CoCuC4 (Pmm2)

CoCuC4 was built from RuCuC4 (Pmm2; itself made from RuB2 by substitution) by replacing Ru by Co.

Method
VASP relaxed the cell in PBEsol, with PBE PAW potentials (C, Co, Cu), a 520 eV cutoff, Gaussian smearing of 0.1 eV. A copy was also relaxed with the machine-learned potential PET-OMat-S.

Computing times, on virtual CPUs of a shared server
Method | k-points | One run
PBEsol (VASP) | 14×8×7 | 5.2 min on 1 CPU
PET-OMat-S | n/a | under 1 s on 1 CPU
One run is the wall time to compute the 6-atom cell from scratch, at fixed geometry with those k-points, plus any analysis of its bands, orbitals and charges, which differs between methods.

The density of states is a broadened average over interpolated bands, and can be 20% or more from the value at the Fermi level itself. The formation energy's elemental references include diamond-cubic C. Bulk CoCuC4 was computed with parallel spins. At its relaxed geometry under PBEsol, the lower of two antiparallel starts ends within 15 meV per magnetic atom, so the true order is left open.

Structure
data_CoCuC4
_symmetry_space_group_name_H-M 'Pmm2'
_symmetry_Int_Tables_number 25
_cell_length_a 2.462
_cell_length_b 4.248
_cell_length_c 5.439
_cell_angle_alpha 90
_cell_angle_beta 90
_cell_angle_gamma 90
loop_
_atom_site_label
_atom_site_fract_x
_atom_site_fract_y
_atom_site_fract_z
C1 0 0.1677 0.4725
C2 0.5 0.3347 0.4925
Cu1 0.5 0.5 0.9688
Co1 0 0 0.1012

Stability
At 0 K, PET-OMat-S finds a vibration that is very soft or unstable. In PBEsol it is unstable against its elements.

Properties
Method | Formation energy (eV/atom) | Spin moment per atom (μB) | Volume per atom (Å³) | Density of states at E_F (states/eV per atom)
PBEsol | 0.429 | 0.25 | 9.48 | 0.41
PET-OMat-S | 0.367 | n/a | 10.54 | n/a

It has no band gap in PBEsol, and the states at the Fermi level are mainly Co d.